Relaxed structures: MoN

The amount of Lu in MoN was varied, by putting it in place of one Mo atom (site 1 of 2) in cells of 32 and 8 atoms. In each cell the atoms and the lattice relaxed.

Lu substituting for Mo (site 1 of 2) in MoN (P63/mmc), 6.25% Lu, relaxed in r2SCAN (our DFT code):
{"group": "P-3m1", "cell": {"a": 5.726, "c": 11.427}, "sites": [["Lu", "1a", 0, 0, 0], ["Mo", "1b", 0, 0, 0.5], ["Mo", "2c", 0, 0, 0.2521], ["Mo", "3e", 0, 0.5, 0], ["Mo", "3f", 0, 0.5, 0.5], ["Mo", "6i", 0.0027, 0.5013, 0.2517], ["N", "2d", "1/3", "2/3", 0.6304], ["N", "2d", "1/3", "2/3", 0.8707], ["N", "6i", 0.1668, 0.3336, 0.3715], ["N", "6i", 0.1699, 0.3398, 0.1349]]}

Lu substituting for Mo (site 1 of 2) in MoN (P63/mmc), 6.25% Lu, relaxed in PBEsol (our DFT code):
{"group": "P-3m1", "cell": {"a": 5.696, "c": 11.336}, "sites": [["Lu", "1a", 0, 0, 0], ["Mo", "1b", 0, 0, 0.5], ["Mo", "2c", 0, 0, 0.2518], ["Mo", "3e", 0, 0.5, 0], ["Mo", "3f", 0, 0.5, 0.5], ["Mo", "6i", 0.0023, 0.5012, 0.2517], ["N", "2d", "1/3", "2/3", 0.6294], ["N", "2d", "1/3", "2/3", 0.8717], ["N", "6i", 0.1667, 0.3334, 0.3722], ["N", "6i", 0.1704, 0.3408, 0.1338]]}

Lu substituting for Mo (site 1 of 2) in MoN (P63/mmc), 6.25% Lu, relaxed in HSE06 (our DFT code):
{"group": "P-3m1", "cell": {"a": 5.686, "c": 11.356}, "sites": [["Lu", "1a", 0, 0, 0], ["Mo", "1b", 0, 0, 0.5], ["Mo", "2c", 0, 0, 0.2525], ["Mo", "3e", 0, 0.5, 0], ["Mo", "3f", 0, 0.5, 0.5], ["Mo", "6i", 0.0027, 0.5013, 0.2519], ["N", "2d", "1/3", "2/3", 0.6307], ["N", "2d", "1/3", "2/3", 0.8698], ["N", "6i", 0.1669, 0.3339, 0.3712], ["N", "6i", 0.1702, 0.3403, 0.1361]]}

Lu substituting for Mo (site 1 of 2) in MoN (P63/mmc), 25% Lu, relaxed in r2SCAN (our DFT code):
8
Lattice="2.9003 0 0 -1.4501 2.5117 0 0 0 11.6381" pbc="T T T"
Lu 0 0 0
N 0 1.674 1.692
Mo 0 0 2.997
N 0 1.674 4.355
Mo 0 0 5.819
N 1.45 0.837 7.283
Mo 0 0 8.641
N 1.45 0.837 9.946

Lu substituting for Mo (site 1 of 2) in MoN (P63/mmc), 25% Lu, relaxed in PBEsol (our DFT code):
8
Lattice="2.8832 0 0 -1.4416 2.4969 0 0 0 11.5665" pbc="T T T"
Lu 0 0 0
N 0 1.665 1.688
Mo 0 0 2.984
N 0 1.665 4.34
Mo 0 0 5.783
N 1.442 0.832 7.227
Mo 0 0 8.583
N 1.442 0.832 9.879

Lu substituting for Mo (site 1 of 2) in MoN (P63/mmc), 25% Lu, relaxed in LDA (VASP):
8
Lattice="2.8676 0 0 -1.4338 2.4834 0 0 0 11.5088" pbc="T T T"
Lu 0 0 0
N 0 1.656 1.681
Mo 0 0 2.969
N 0 1.656 4.319
Mo 0 0 5.754
N 1.434 0.828 7.19
Mo 0 0 8.54
N 1.434 0.828 9.828

Lu substituting for Mo (site 1 of 2) in MoN (P63/mmc), 25% Lu, relaxed in HSE06 (our DFT code):
8
Lattice="2.8803 0 0 -1.4402 2.4944 0 0 0 11.6081" pbc="T T T"
Lu 0 0 0
N 0 1.663 1.712
Mo 0 0 3
N 0 1.663 4.343
Mo 0 0 5.804
N 1.44 0.831 7.265
Mo 0 0 8.608
N 1.44 0.831 9.896
